Mg4SnSe4Te (R3m)

This crystal was modelled from Cd4SnSe4Te (R3m; itself made from Pb4SnS4Te by substitution) by replacing Cd by Mg.

PBE: plane-wave DFT (VASP), gave the structure
PET-OMat-S: machine-learned potential, relaxed for itself

Computing times, on virtual CPUs of a shared server
Method | k-points | One run
PBE (VASP) | 9×9×9 | 6.2 min on 1 CPU
PET-OMat-S | n/a | under 1 s on 1 CPU
One run is the wall time to compute the 10-atom cell from scratch, at fixed geometry with those k-points, plus any analysis of its bands, orbitals and charges, which differs between methods.

Spin-orbit coupling is left out of the properties listed below, though the crystal holds Te. In PBE, the valence edge lies off the points of symmetry and was only roughly located, which at times puts the hole mass 10% or more off.

Property | PBE | PET-OMat-S
Band gap (eV) | 0.49 | n/a
Formation energy (eV/atom) | −0.976 | −0.976
Volume per atom (Å³) | 23.35 | 23.35
Bulk modulus (GPa) | n/a | 54
Harmonic-mean electron mass (m_e) | 0.260 | n/a
Harmonic-mean hole mass (m_e) | 0.60 | n/a

In PBE the gap is indirect; the valence edge is mainly Se p, Te p and Sn s; the conduction edge is mainly Mg s and Sn p.

At 0 K, PET-OMat-S finds no imaginary vibration in a supercell of 40 atoms.

The crystal is trigonal (R3m). Its primitive cell in extended XYZ format, in Å:
10
Lattice="-4.0205 0 0 2.0102 -3.4818 0 2.0102 1.1606 16.6836" pbc="T T T"
Se 0 -2.321 1.905
Se 0 0 5.03
Se -2.01 -1.161 8.154
Se 0 -2.321 11.239
Mg 0 0 0.391
Mg -2.01 -1.161 3.513
Mg 0 -2.321 6.634
Mg 0 0 9.759
Sn 2.01 -1.161 13.184
Te 0 0 15.268

Sn has 3 Se at 3.03 and 3 Te at 3.12 Å.